Relaxed structures from a DFT study of interstitial Si in HfO2 (P42/nmc)

They can include metastable forms and reference structures, such as a clean host or a free molecule. Learned potentials proposed many of the starting structures, and made any amorphous part.

A periodic cell (Hf20O40Si, charge +3, net moment 1 μB), relaxed in HSE06:
61
Lattice="3.5764 7.1528 -5.2019 3.5764 7.1528 5.2019 7.1528 -3.5764 -5.2019" pbc="T T T"
O 9.684 2.57 -7.841
O 8.044 4.569 -7.549
Hf 6.243 4.534 -6.449
Hf 9.766 4.501 -6.447
O 6.338 6.626 -5.722
O 6.267 2.628 -5.364
O 9.811 2.711 -5.359
O 9.81 6.295 -5.322
O 13.506 9.9 -5.208
O 8.135 0.854 -4.951
O 7.937 4.488 -4.956
O 11.67 8.054 -4.957
O 4.68 4.573 -4.911
O 4.543 7.981 -4.709
O 7.949 8.079 -4.718
Si 6.246 8.028 -4.545
Hf 4.569 2.658 -4.023
Hf 8.037 2.673 -3.937
Hf 11.537 6.291 -3.899
Hf 11.613 9.817 -3.858
Hf 7.864 -0.859 -3.844
Hf 8.215 6.198 -3.84
Hf 4.258 6.174 -3.67
Hf 8.237 9.885 -3.673
O 6.266 6.766 -3.289
O 6.231 9.29 -3.287
O 2.707 2.7 -3.077
O 6.329 2.653 -2.766
O 9.743 2.679 -2.762
O 6.221 -0.905 -2.717
O 9.856 6.231 -2.714
O 9.962 9.913 -2.642
O 4.616 0.937 -2.453
O 8.171 0.63 -2.372
O 7.91 4.69 -2.378
O 4.508 4.495 -2.316
O 11.606 7.913 -2.342
O 7.991 11.571 -2.32
O 4.339 7.939 -2.223
O 8.162 8.109 -2.233
Hf 2.676 0.879 -2.016
Hf 6.405 0.929 -1.329
Hf 9.675 4.401 -1.327
Hf 6.25 8.028 -1.305
Hf 6.269 4.258 -1.195
Hf 2.678 4.379 -1.244
Hf 9.882 7.985 -1.241
Hf 6.231 11.799 -1.193
O 2.571 2.283 -0.518
O 6.081 6.142 -0.497
O 6.439 9.915 -0.499
O 9.846 6.187 -0.123
O 6.143 2.582 -0.006
O 7.986 4.426 0.24
O 4.239 4.335 0.292
O 7.927 7.963 0.272
O 4.59 8.097 0.28
Hf 4.35 6.248 1.187
Hf 8.115 6.19 1.297
O 6.217 6.209 2.125
O 4.309 7.968 2.753

A periodic cell (Hf20O40Si, charge +2), relaxed in HSE06:
61
Lattice="3.5764 7.1528 -5.2019 3.5764 7.1528 5.2019 7.1528 -3.5764 -5.2019" pbc="T T T"
O 9.823 2.537 -8.223
O 8.091 4.263 -7.563
Hf 6.317 4.53 -6.584
Hf 9.841 4.355 -6.473
O 10.183 2.522 -5.705
O 9.938 6.193 -5.582
O 6.148 6.251 -5.361
O 6.096 2.819 -5.334
O 8.035 1.204 -5.236
O 8.08 7.862 -5.088
O 8.108 4.451 -5.035
O 11.572 8.017 -5.012
O 4.162 4.47 -4.773
Hf 11.56 6.229 -4.03
Hf 11.611 9.872 -3.995
Hf 4.399 2.653 -3.865
Hf 7.8 2.837 -3.858
Hf 8.042 6.189 -3.872
Hf 8.27 9.512 -3.943
Hf 4.573 6.181 -3.847
Si 7.678 -1.533 -3.703
O 9.71 2.378 -3.223
O 6.228 -1.152 -2.968
O 9.834 5.898 -3.008
O 2.599 2.588 -2.861
O 6.162 2.623 -2.762
O 6.285 6.186 -2.77
O 6.647 9.832 -2.65
O 9.806 9.873 -2.735
O 4.517 0.833 -2.454
O 8.153 7.86 -2.456
O 11.453 7.946 -2.526
O 8.066 0.869 -2.399
O 7.978 4.359 -2.378
O 4.513 8.057 -2.416
O 4.489 4.402 -2.296
O 8.049 12.003 -2.061
Hf 2.564 4.488 -1.675
Hf 2.757 0.845 -1.385
Hf 6.336 0.842 -1.351
Hf 9.822 4.559 -1.32
Hf 6.308 8.047 -1.268
Hf 6.257 4.446 -1.24
Hf 9.838 8.191 -1.235
Hf 6.291 11.639 -1.11
O 9.503 2.735 -0.436
O 9.675 6.34 -0.384
O 2.785 2.675 -0.348
O 6.254 2.607 -0.211
O 6.191 6.229 -0.214
O 6.171 9.785 -0.207
O 7.924 4.507 0.23
O 4.494 7.99 0.241
O 7.977 8.089 0.153
O 0.51 0.813 0.369
O 4.428 4.285 0.626
Hf 2.231 3.928 1.209
Hf 8.05 6.303 1.184
Hf 4.529 6.226 1.348
O 6.392 6.214 2.38
O 4.468 7.789 2.95

A periodic cell (Hf20O40Si, charge +1, net moment 1 μB), relaxed in HSE06:
61
Lattice="3.5764 7.1528 -5.2019 3.5764 7.1528 5.2019 7.1528 -3.5764 -5.2019" pbc="T T T"
O 9.943 2.602 -8.044
O 8.156 4.515 -7.539
Hf 6.382 4.493 -6.484
Hf 9.946 4.533 -6.498
O 6.157 6.276 -5.566
O 6.076 2.719 -5.458
O 9.861 2.757 -5.452
O 13.293 9.889 -5.526
O 9.752 6.314 -5.392
O 7.995 1.072 -5.051
O 7.99 4.457 -4.956
O 11.61 8.104 -5.018
O 4.298 4.529 -4.857
O 7.508 -2.583 -4.752
O 7.919 8.206 -4.811
Hf 7.939 -0.692 -4.048
Hf 11.617 6.366 -3.957
Si 6.446 8.201 -4.02
Hf 4.531 2.74 -3.876
Hf 8.14 2.731 -3.855
Hf 4.572 6.383 -3.937
Hf 11.821 9.874 -3.95
Hf 8.074 6.132 -3.787
Hf 8.4 10.04 -3.824
O 6.363 9.678 -3.235
O 9.883 2.439 -2.919
O 6.222 5.67 -2.94
O 6.319 -0.887 -2.794
O 6.361 2.567 -2.837
O 9.872 6.27 -2.775
O 10.071 9.865 -2.783
O 8.145 0.751 -2.418
O 8.157 4.386 -2.355
O 11.704 8.01 -2.446
O 4.543 0.814 -2.252
O 8.137 11.465 -2.285
O 4.416 4.065 -2.191
O 4.57 7.916 -2.246
O 8.085 8.064 -2.242
Hf 2.652 0.913 -1.53
Hf 6.395 0.891 -1.357
Hf 9.948 8.155 -1.365
Hf 6.268 4.43 -1.315
Hf 2.702 4.546 -1.287
Hf 6.348 11.729 -1.277
Hf 9.84 4.641 -1.193
Hf 6.312 8.052 -1.127
O 2.244 2.686 -0.532
O 6.127 9.894 -0.436
O 6.114 6.209 -0.305
O 6.254 2.66 -0.189
O 9.751 6.482 -0.192
O 4.369 4.466 0.287
O 8.026 4.54 0.256
O 4.436 8.113 0.295
O 7.813 8.056 0.399
Hf 4.471 6.33 1.267
Hf 8.098 6.29 1.379
O 6.219 9.574 2.129
O 6.264 6.211 2.291
O 4.368 7.861 2.899

A periodic cell (Hf20O40Si), relaxed in HSE06:
61
Lattice="3.5764 7.1528 -5.2019 3.5764 7.1528 5.2019 7.1528 -3.5764 -5.2019" pbc="T T T"
O 9.97 2.582 -8.053
O 8.226 4.585 -7.548
Hf 6.452 4.481 -6.522
Hf 10.006 4.56 -6.495
O 6.102 6.257 -5.614
O 13.305 9.847 -5.584
O 9.849 2.77 -5.487
O 6.202 2.751 -5.389
O 9.757 6.323 -5.388
O 8.053 1.018 -5.031
O 8.018 4.467 -4.986
O 11.572 8.122 -4.998
O 4.21 4.45 -4.87
O 7.254 -2.605 -4.709
O 7.811 8.174 -4.711
Hf 4.498 6.365 -4.074
Hf 8.024 -0.843 -4.048
Hf 11.624 6.355 -3.966
Hf 11.853 9.881 -3.985
Hf 8.12 2.697 -3.888
Hf 4.549 2.726 -3.84
Hf 8.023 6.079 -3.801
Hf 8.434 9.992 -3.769
Si 6.398 8.144 -3.732
O 6.381 9.776 -3.186
O 6.1 5.462 -3.111
O 9.889 2.469 -2.955
O 6.36 -0.834 -2.791
O 6.367 2.55 -2.814
O 9.8 6.312 -2.777
O 10.177 9.952 -2.784
O 11.736 7.985 -2.462
O 8.161 0.797 -2.435
O 8.117 4.4 -2.37
O 4.609 8.025 -2.295
O 8.187 11.517 -2.29
O 4.56 0.807 -2.195
O 4.368 3.939 -2.135
O 8.234 8.53 -2.09
Hf 2.683 0.925 -1.469
Hf 6.442 0.886 -1.363
Hf 6.218 4.402 -1.35
Hf 2.693 4.545 -1.252
Hf 10.023 8.173 -1.332
Hf 6.365 11.682 -1.346
Hf 9.804 4.651 -1.235
Hf 6.388 8.08 -1.12
O 2.2 2.673 -0.572
O 5.979 9.906 -0.451
O 6.081 6.205 -0.425
O 6.21 2.643 -0.188
O 9.715 6.495 -0.226
O 7.992 4.534 0.234
O 4.353 4.451 0.317
O 4.405 8.088 0.308
O 7.829 8.066 0.432
Hf 4.494 6.304 1.268
Hf 8.166 6.284 1.385
O 6.221 9.491 2.094
O 6.302 6.237 2.239
O 4.374 7.873 2.95

A periodic cell (Hf20O40Si, charge -2), relaxed in HSE06:
61
Lattice="3.5764 7.1528 -5.2019 3.5764 7.1528 5.2019 7.1528 -3.5764 -5.2019" pbc="T T T"
O 9.776 2.429 -8.073
O 8.364 4.522 -7.628
Hf 6.502 4.526 -6.675
Hf 9.979 4.188 -6.388
O 7.938 -1.467 -5.827
O 9.948 6.151 -5.785
O 10.064 2.419 -5.46
O 5.992 2.857 -5.412
O 6.186 6.086 -5.292
O 7.932 1.165 -5.196
O 8.136 4.373 -5.053
O 11.585 7.969 -5.031
O 8.042 7.874 -4.927
O 4.014 4.393 -4.68
Si 7.544 -2.468 -4.382
Hf 11.622 6.245 -4.04
Hf 11.662 9.746 -4.033
Hf 8.417 -0.343 -3.892
Hf 8.027 6.122 -3.911
Hf 8.162 9.695 -3.93
Hf 4.433 2.603 -3.763
Hf 8.048 2.764 -3.767
Hf 4.668 5.964 -3.676
O 6.315 -0.157 -3.262
O 9.854 5.859 -3.167
O 9.874 2.759 -2.981
O 2.536 2.698 -2.806
O 6.237 2.699 -2.817
O 9.911 9.945 -2.771
O 6.416 6.095 -2.701
O 6.446 9.999 -2.742
O 11.362 7.935 -2.495
O 8.16 1.064 -2.35
O 8.001 4.337 -2.378
O 8.07 8.08 -2.421
O 4.343 1.148 -2.173
O 4.54 7.622 -2.181
O 4.448 4.406 -2.134
O 8.146 11.888 -2.066
Hf 2.444 4.407 -1.488
Hf 9.877 4.469 -1.488
Hf 6.24 0.825 -1.434
Hf 6.334 7.972 -1.241
Hf 9.731 8.216 -1.209
Hf 6.352 11.605 -1.195
Hf 2.593 0.969 -1.073
Hf 6.257 4.394 -1.121
O 9.146 6.316 -0.729
O 9.5 2.681 -0.436
O 6.098 9.738 -0.282
O 6.229 2.503 -0.228
O 6.264 6.276 -0.195
O 2.985 2.891 -0.115
O 7.804 4.365 0.279
O 4.434 7.961 0.337
O 7.933 8.106 0.303
O 4.928 4.387 0.575
Hf 8.23 6.143 1.144
Hf 4.64 6.194 1.411
O 6.531 6.147 2.367
O 4.623 7.635 2.941

A periodic cell (Hf20O40Si, charge +3, net moment 1 μB), relaxed in HSE06:
61
Lattice="3.5764 7.1528 -5.2019 3.5764 7.1528 5.2019 7.1528 -3.5764 -5.2019" pbc="T T T"
O 9.763 2.638 -7.915
O 8.02 4.471 -7.545
Hf 6.23 4.505 -6.491
Hf 9.792 4.468 -6.459
O 6.197 6.337 -5.651
O 6.263 2.695 -5.37
O 9.81 2.66 -5.358
O 9.824 6.298 -5.357
O 13.475 9.918 -5.311
O 11.667 8.112 -4.974
O 8.029 0.891 -4.94
O 4.43 4.441 -4.949
O 8.025 4.488 -4.941
O 7.915 8.021 -4.788
Si 6.236 7.989 -4.481
Hf 8.04 2.693 -3.969
Hf 11.676 6.298 -3.984
Hf 4.614 2.624 -3.9
Hf 7.845 -0.83 -3.843
Hf 4.278 6.133 -3.81
Hf 8.271 6.187 -3.802
Hf 11.611 9.821 -3.785
Hf 8.205 9.915 -3.825
O 6.251 6.741 -3.283
O 6.252 9.272 -3.297
O 2.739 2.73 -3.026
O 6.156 -0.907 -2.768
O 9.961 6.218 -2.759
O 6.378 2.653 -2.73
O 9.699 2.678 -2.727
O 9.872 9.844 -2.72
O 4.578 0.942 -2.401
O 4.563 4.562 -2.352
O 11.632 8.019 -2.351
O 7.935 11.492 -2.361
O 8.133 0.647 -2.34
O 7.962 4.671 -2.333
O 8.145 7.984 -2.262
O 4.369 8.013 -2.24
Hf 2.679 0.894 -1.749
Hf 6.343 0.842 -1.343
Hf 2.692 4.432 -1.284
Hf 9.758 4.485 -1.324
Hf 6.252 8.022 -1.333
Hf 9.873 8.031 -1.256
Hf 6.243 4.323 -1.168
Hf 6.263 11.741 -1.17
O 2.631 2.607 -0.462
O 6.174 9.845 -0.462
O 6.311 6.21 -0.442
O 9.839 6.199 -0.16
O 6.164 2.561 -0.118
O 7.982 4.381 0.238
O 4.47 4.458 0.251
O 4.474 8.032 0.292
O 8.026 8.036 0.274
O 0.975 0.875 0.446
Hf 7.997 6.2 1.231
Hf 4.32 6.287 1.312
O 6.199 6.171 2.189
O 4.361 7.933 2.821

A periodic cell (Hf20O40Si, charge +2), relaxed in HSE06:
61
Lattice="3.5764 7.1528 -5.2019 3.5764 7.1528 5.2019 7.1528 -3.5764 -5.2019" pbc="T T T"
O 9.908 2.624 -7.991
Hf 11.547 6.335 -7.697
O 8.149 4.497 -7.571
Hf 6.399 4.36 -6.45
Hf 9.809 4.127 -6.377
O 10.127 6.124 -5.876
O 6.268 2.648 -5.35
O 6.328 6.127 -5.373
O 13.375 9.68 -5.357
O 9.778 2.436 -5.344
O 4.457 4.373 -5.044
Si 7.951 -1.013 -4.921
O 7.852 0.772 -4.892
O 8.181 4.376 -4.949
O 8.079 8.001 -4.892
O 11.284 8.027 -4.786
Hf 11.577 6.142 -4.078
Hf 8.087 2.475 -3.851
Hf 4.494 6.178 -3.903
Hf 8.007 6.16 -3.875
Hf 11.665 9.727 -3.888
Hf 4.567 2.623 -3.828
Hf 8.141 9.794 -3.813
O 9.804 6.442 -3.088
O 6.329 10.25 -3.074
O 6.038 -0.287 -2.959
O 9.938 2.603 -2.796
O 6.313 2.661 -2.758
O 6.311 6.275 -2.768
O 9.879 9.848 -2.747
O 4.602 4.472 -2.453
O 8.102 4.456 -2.4
O 8.276 11.685 -2.408
O 4.476 7.882 -2.311
O 7.982 8.201 -2.269
O 11.648 8.245 -2.233
O 4.265 1.419 -2.12
O 8.091 1.175 -2.044
Hf 2.788 4.367 -1.485
Hf 9.881 8.097 -1.37
Hf 2.572 0.672 -1.344
Hf 9.852 4.221 -1.339
Hf 6.338 4.367 -1.349
Hf 6.532 11.626 -1.348
Hf 6.093 1.032 -1.17
Hf 6.313 7.792 -1.177
O 5.825 9.77 -0.694
O 2.217 2.598 -0.63
O 10.035 6.157 -0.559
O 6.276 6.035 -0.151
O 6.272 2.79 -0.103
O 0.863 0.682 0.045
O 4.347 4.304 0.136
O 8.243 4.426 0.207
O 4.46 7.813 0.214
O 7.875 7.996 0.315
Hf 4.511 6.059 1.246
Hf 8.055 6.125 1.285
O 6.221 10.215 1.924
O 6.357 6.34 2.372
O 4.462 8.111 2.728

A periodic cell (Hf20O40Si, charge +1, net moment 1 μB), relaxed in HSE06:
61
Lattice="3.5764 7.1528 -5.2019 3.5764 7.1528 5.2019 7.1528 -3.5764 -5.2019" pbc="T T T"
O 9.801 2.532 -8.028
O 8.214 4.433 -7.659
Hf 6.412 4.53 -6.624
Hf 9.876 4.185 -6.376
O 10.126 6.133 -5.8
O 9.969 2.331 -5.479
O 13.301 9.897 -5.457
O 6.057 2.893 -5.346
O 6.116 6.229 -5.339
O 7.888 1.082 -5.21
O 8.118 4.45 -5.101
O 8.137 7.743 -5.099
O 11.62 8.041 -5.021
O 4.056 4.457 -4.629
Hf 11.511 6.205 -4.097
Hf 4.392 6.311 -3.985
Hf 8.247 9.459 -3.991
Hf 11.619 9.838 -3.989
Hf 7.854 2.776 -3.886
Hf 4.426 2.647 -3.799
Hf 7.858 6.132 -3.815
Si 7.795 -1.362 -3.709
O 6.334 -0.755 -3.191
O 9.755 5.759 -3.207
O 9.783 2.7 -3.032
O 2.552 2.541 -2.867
O 6.204 2.576 -2.794
O 6.069 6.229 -2.763
O 9.84 9.887 -2.736
O 11.361 7.843 -2.559
O 6.746 9.892 -2.605
O 8.107 7.817 -2.498
O 4.428 8.156 -2.453
O 4.497 0.886 -2.435
O 8.182 1.005 -2.382
O 7.845 4.413 -2.397
O 4.41 4.21 -2.143
O 8.098 12.062 -1.955
Hf 2.456 4.315 -1.638
Hf 6.363 0.792 -1.453
Hf 9.792 4.467 -1.461
Hf 2.792 0.853 -1.355
Hf 6.301 8.03 -1.305
Hf 6.161 4.416 -1.178
Hf 9.782 8.202 -1.196
Hf 6.314 11.575 -1.079
O 9.492 6.274 -0.608
O 2.939 2.641 -0.288
O 6.246 2.545 -0.222
O 6.252 6.244 -0.212
O 6.091 9.724 -0.216
O 7.988 8.112 0.143
O 7.902 4.42 0.205
O 4.431 7.88 0.208
O 0.57 1.011 0.311
O 4.603 4.325 0.714
Hf 8.095 6.242 1.112
Hf 2.392 4.118 1.211
Hf 4.602 6.258 1.466
O 6.45 6.239 2.395
O 4.526 7.847 2.959

A periodic cell (Hf20O40Si), relaxed in HSE06:
61
Lattice="3.5764 7.1528 -5.2019 3.5764 7.1528 5.2019 7.1528 -3.5764 -5.2019" pbc="T T T"
O 10.013 2.619 -7.991
Hf 11.573 6.373 -7.96
O 8.18 4.427 -7.561
O 8.171 1.151 -7.34
Hf 6.401 4.238 -6.487
Hf 9.826 4.134 -6.365
O 9.836 6.085 -5.608
O 9.795 2.41 -5.357
O 6.145 2.539 -5.379
O 6.498 6.022 -5.441
O 13.33 9.767 -5.364
Si 8.051 -0.982 -5.214
O 8.138 4.213 -4.956
O 4.462 4.406 -5.037
O 7.809 0.71 -4.769
O 8.082 7.958 -4.819
O 11.25 8 -4.718
Hf 11.652 6.119 -4.077
Hf 8.108 6.037 -3.971
Hf 4.582 6.171 -3.914
Hf 8.154 2.473 -3.775
Hf 4.604 2.653 -3.812
Hf 11.758 9.715 -3.847
Hf 8.156 9.788 -3.826
O 6.329 10.352 -3.158
O 9.879 6.333 -2.953
O 6.022 -0.407 -2.899
O 6.398 6.372 -2.859
O 9.975 2.621 -2.789
O 6.367 2.67 -2.779
O 9.93 9.829 -2.8
O 8.154 4.438 -2.429
O 4.709 4.483 -2.441
O 8.265 11.65 -2.384
O 4.472 7.975 -2.34
O 7.994 8.404 -2.179
O 4.34 1.396 -2.104
O 8.069 1.154 -2.024
Hf 2.916 4.382 -1.486
Hf 2.665 0.593 -1.352
Hf 9.928 7.977 -1.38
Hf 6.445 4.332 -1.284
Hf 9.952 4.624 -1.306
Hf 6.495 11.712 -1.334
Hf 6.336 7.852 -1.198
Hf 6.107 0.941 -1.12
O 5.72 9.832 -0.755
O 2.488 2.582 -0.586
O 8.935 6.376 -0.595
O 6.183 2.705 -0.159
O 6.191 6.069 -0.219
O 1.016 0.498 -0.065
O 4.416 4.342 0.165
O 4.404 7.834 0.19
O 8.023 4.333 0.274
O 7.475 8.132 0.528
Hf 8.017 6.155 1.196
Hf 4.535 6.079 1.261
O 6.256 10.31 1.928
O 6.334 6.277 2.367
O 4.58 8.133 2.674

A periodic cell (Hf20O40Si, charge -1, net moment 1 μB), relaxed in HSE06:
61
Lattice="3.5764 7.1528 -5.2019 3.5764 7.1528 5.2019 7.1528 -3.5764 -5.2019" pbc="T T T"
O 10.031 2.491 -8.057
O 8.295 4.527 -7.579
Hf 6.501 4.513 -6.554
Hf 10.035 4.654 -6.426
O 5.964 6.246 -5.682
O 13.376 9.87 -5.589
O 9.786 2.82 -5.517
O 6.224 2.781 -5.433
O 9.876 6.421 -5.372
O 8.068 1.046 -5.026
O 8.028 4.616 -4.983
O 11.656 8.201 -5.027
O 4.126 4.4 -4.823
O 7.753 8.18 -4.788
O 7.121 -2.577 -4.571
Hf 4.475 6.359 -4.133
Hf 8.005 -0.801 -4.024
Hf 8.141 2.806 -3.974
Hf 11.649 6.419 -4.015
Hf 11.93 9.936 -3.946
Hf 4.546 2.71 -3.815
Si 6.349 8.152 -3.805
Hf 8.431 9.99 -3.791
Hf 7.985 6.193 -3.563
O 6.051 5.388 -3.17
O 6.389 9.737 -3.205
O 9.855 2.381 -2.988
O 6.399 2.52 -2.873
O 10.194 9.968 -2.824
O 6.347 -0.817 -2.746
O 9.906 6.285 -2.719
O 11.763 8.024 -2.486
O 8.169 0.703 -2.407
O 8.177 4.29 -2.394
O 4.617 8.034 -2.252
O 8.197 11.474 -2.256
O 4.563 0.801 -2.225
O 8.288 8.438 -2.205
O 4.395 3.85 -2.064
Hf 2.68 0.93 -1.461
Hf 6.46 0.937 -1.379
Hf 6.297 4.452 -1.387
Hf 10.075 8.185 -1.355
Hf 6.352 11.662 -1.336
Hf 2.727 4.556 -1.228
Hf 9.811 4.698 -1.2
Hf 6.429 7.98 -1.171
O 2.111 2.671 -0.603
O 5.974 9.834 -0.497
O 5.859 6.184 -0.41
O 6.187 2.682 -0.215
O 9.765 6.552 -0.18
O 7.975 4.574 0.194
O 4.196 4.43 0.388
O 7.819 8.044 0.402
O 4.311 8.101 0.414
Hf 4.475 6.293 1.314
Hf 8.21 6.296 1.393
O 6.207 9.448 2.088
O 6.338 6.168 2.216
O 4.37 7.749 3.043

A periodic cell (Hf20O40Si, charge -2), relaxed in HSE06:
61
Lattice="3.5764 7.1528 -5.2019 3.5764 7.1528 5.2019 7.1528 -3.5764 -5.2019" pbc="T T T"
O 9.786 2.766 -8.094
O 8.083 4.78 -7.274
Hf 9.933 4.412 -6.605
Hf 6.263 4.588 -6.442
Hf 9.956 7.861 -6.362
O 10.177 2.715 -5.567
O 6.013 2.703 -5.477
O 6.303 6.425 -5.366
O 9.881 5.98 -5.313
O 8.052 1.22 -5.14
O 4.44 4.749 -5.138
O 11.821 7.767 -5.127
O 7.81 4.46 -4.764
O 7.341 -2.692 -4.723
O 9.307 7.985 -4.339
Hf 4.354 2.892 -4.184
Si 6.441 8.395 -4.25
Hf 7.949 -0.739 -4.149
Hf 11.746 9.656 -4.137
Hf 8.072 6.404 -3.856
Hf 8.433 9.838 -3.881
Hf 11.429 6.216 -3.794
Hf 4.694 6.478 -3.799
Hf 7.86 2.737 -3.739
Hf 4.536 -0.904 -3.628
O 6.334 9.981 -3.39
O 9.777 2.366 -3.124
O 2.684 2.58 -3.039
O 6.013 2.626 -2.862
O 6.396 -0.944 -2.735
O 10.139 10.009 -2.738
O 4.372 4.555 -2.615
O 6.431 6.066 -2.583
O 9.757 6.16 -2.594
O 11.648 8.055 -2.638
O 7.985 0.862 -2.476
O 8.158 11.585 -2.545
O 7.993 4.154 -2.163
O 4.63 7.932 -2.167
O 8.131 8.136 -2.078
O 4.534 0.633 -1.886
Hf 2.571 0.998 -1.556
Hf 6.284 11.651 -1.536
Hf 6.046 4.353 -1.422
Hf 2.652 4.546 -1.399
Hf 10.007 8.174 -1.4
Hf 9.659 4.628 -1.08
Hf 6.372 7.819 -1.04
O 1.69 2.79 -0.862
O 6.616 9.842 -0.658
O 9.521 2.624 -0.524
O 6.49 2.695 -0.277
O 4.292 4.041 -0.114
O 6.06 5.966 -0.111
O 9.68 6.571 -0.099
O 4.789 8.104 0.407
O 8.19 4.524 0.504
O 7.67 8.001 0.64
Hf 4.452 6.26 1.311
O 6.21 6.292 2.451
O 4.227 7.825 2.865

A periodic cell (Hf20O40Si, charge -3, net moment 1 μB), relaxed in HSE06:
61
Lattice="3.5764 7.1528 -5.2019 3.5764 7.1528 5.2019 7.1528 -3.5764 -5.2019" pbc="T T T"
O 9.756 2.421 -8.024
O 8.387 4.557 -7.636
Hf 6.53 4.523 -6.685
Hf 10.01 4.135 -6.398
O 7.968 -1.362 -5.882
O 9.984 6.113 -5.81
O 6.033 2.869 -5.361
O 6.28 6.056 -5.304
O 7.969 1.169 -5.173
O 8.192 4.312 -5.063
O 11.528 7.979 -5.016
O 8.116 7.839 -4.901
O 3.922 4.394 -4.685
Si 7.558 -2.557 -4.507
Hf 11.606 6.235 -4.066
Hf 11.677 9.754 -4.032
Hf 8.37 -0.405 -3.904
Hf 8.01 6.062 -3.926
Hf 8.172 9.674 -3.94
Hf 4.46 2.663 -3.719
Hf 8.001 2.738 -3.741
Hf 4.7 5.967 -3.7
O 6.31 -0.193 -3.262
O 9.84 5.877 -3.171
O 9.848 2.732 -2.982
O 2.539 2.708 -2.852
O 6.239 2.656 -2.759
O 9.931 9.962 -2.754
O 6.458 10.074 -2.809
O 6.455 6.2 -2.657
O 11.348 7.934 -2.485
O 8.133 1.032 -2.358
O 7.969 4.348 -2.395
O 8.084 8.18 -2.378
O 4.341 1.129 -2.159
O 4.573 7.678 -2.165
O 4.455 4.378 -2.129
O 8.159 11.92 -2.025
Hf 2.436 4.36 -1.48
Hf 9.871 4.489 -1.5
Hf 6.228 0.808 -1.403
Hf 6.349 7.961 -1.237
Hf 9.743 8.228 -1.197
Hf 6.332 11.616 -1.222
Hf 2.556 0.936 -1.073
Hf 6.249 4.407 -1.099
O 9.119 6.347 -0.729
O 9.407 2.684 -0.475
O 5.989 9.748 -0.375
O 3.006 5.934 -0.269
O 6.23 2.517 -0.223
O 6.262 6.282 -0.161
O 3.036 2.846 -0.145
O 7.802 4.391 0.295
O 7.909 8.158 0.334
O 4.409 7.939 0.356
O 4.959 4.378 0.609
Hf 8.197 6.176 1.157
Hf 4.607 6.181 1.414
O 6.514 6.161 2.386
O 4.601 7.666 2.905

A periodic cell (Hf20O40Si, charge -4), relaxed in HSE06:
61
Lattice="3.5764 7.1528 -5.2019 3.5764 7.1528 5.2019 7.1528 -3.5764 -5.2019" pbc="T T T"
O 9.66 2.89 -7.899
O 10.235 6.261 -7.879
O 8.227 5.087 -7.075
Hf 10.082 4.533 -6.577
Hf 6.326 4.567 -6.466
Hf 9.746 7.96 -5.988
O 5.778 6.319 -5.693
O 13.217 9.684 -5.386
O 6.338 -0.794 -5.286
O 9.88 2.879 -5.277
O 7.886 1.166 -5.059
O 9.693 6.072 -5.118
O 11.791 7.687 -5.068
O 7.568 4.323 -4.755
Hf 4.378 2.632 -4.295
Si 7.086 8.217 -4.292
Hf 8.236 -1.049 -4.166
Hf 4.397 6.199 -4.026
Hf 11.606 9.617 -4.011
Hf 11.558 6.13 -3.766
Hf 8.439 10.22 -3.794
Hf 7.992 2.641 -3.654
O 9.702 8.376 -3.693
Hf 4.796 -0.898 -3.641
Hf 8.129 5.978 -3.64
O 5.997 2.901 -3.146
O 6.103 5.869 -2.977
O 10.268 10.62 -2.938
O 9.803 2.754 -2.737
O 9.948 5.932 -2.596
O 4.044 4.482 -2.547
O 4.641 7.933 -2.476
O 11.73 8.018 -2.509
O 4.687 0.777 -2.14
O 7.75 1.357 -2.082
O 7.89 4.346 -2.132
O 8.109 7.129 -1.877
Hf 5.843 4.376 -1.569
Hf 2.729 0.908 -1.521
Hf 6.172 11.611 -1.466
Hf 9.918 7.893 -1.434
Hf 6.344 7.77 -1.329
Hf 2.536 4.724 -1.173
Hf 9.696 4.419 -1.098
O 1.973 2.778 -0.851
O 6.576 9.705 -0.865
O 9.345 9.697 -0.784
O 5.88 6.042 -0.365
O 6.344 2.815 -0.282
O 4.247 4.319 -0.017
O 4.607 8.154 0.127
O 7.899 11.619 0.08
O 0.442 0.77 0.268
O 7.812 7.848 0.423
O 8.335 4.505 0.533
Hf 4.513 6.341 1.338
O 2.536 3.572 1.901
O 6.294 9.458 1.968
O 6.379 6.349 2.195
O 4.538 4.675 2.742
O 4.462 7.866 2.759

A periodic cell (Hf20O40Si, charge +4), relaxed in DD-RSH-CAM:
61
Lattice="3.5764 7.1528 -5.2019 3.5764 7.1528 5.2019 7.1528 -3.5764 -5.2019" pbc="T T T"
O 9.727 2.573 -7.853
O 8.035 4.514 -7.545
Hf 6.25 4.554 -6.464
Hf 9.781 4.49 -6.437
O 6.278 6.64 -5.722
O 6.284 2.655 -5.359
O 9.793 2.693 -5.35
O 9.815 6.3 -5.324
O 13.471 9.902 -5.264
O 11.652 8.117 -4.969
O 8.135 0.838 -4.937
O 4.594 4.538 -4.95
O 7.937 4.524 -4.941
O 4.534 8.014 -4.703
O 7.949 8.049 -4.726
Si 6.242 8.023 -4.553
Hf 4.632 2.665 -3.956
Hf 8.036 2.69 -3.97
Hf 11.609 6.327 -3.984
Hf 7.852 -0.849 -3.794
Hf 8.243 6.206 -3.77
Hf 11.613 9.829 -3.79
Hf 4.257 6.176 -3.729
Hf 8.232 9.886 -3.745
O 6.252 6.763 -3.312
O 6.247 9.284 -3.302
O 2.723 2.705 -3.065
O 6.17 -0.912 -2.729
O 6.379 2.657 -2.732
O 9.685 2.662 -2.727
O 9.935 6.207 -2.729
O 9.91 9.89 -2.66
O 4.61 0.953 -2.451
O 8.118 0.649 -2.308
O 4.528 4.507 -2.345
O 7.962 4.66 -2.32
O 11.616 7.955 -2.343
O 7.973 11.555 -2.349
O 4.347 7.97 -2.222
O 8.162 8.02 -2.245
Hf 2.676 0.88 -2.017
Hf 6.323 0.867 -1.316
Hf 2.669 4.382 -1.26
Hf 9.763 4.468 -1.31
Hf 6.251 8.025 -1.317
Hf 6.238 4.309 -1.187
Hf 9.877 8.008 -1.241
Hf 6.266 11.761 -1.18
O 2.612 2.268 -0.514
O 6.207 6.173 -0.473
O 6.273 9.887 -0.475
O 6.177 2.589 -0.072
O 9.845 6.2 -0.125
O 7.998 4.384 0.236
O 4.312 4.368 0.255
O 7.977 8.015 0.278
O 4.524 8.058 0.299
Hf 8.066 6.179 1.229
Hf 4.294 6.252 1.258
O 6.214 6.193 2.138
O 4.323 7.897 2.781
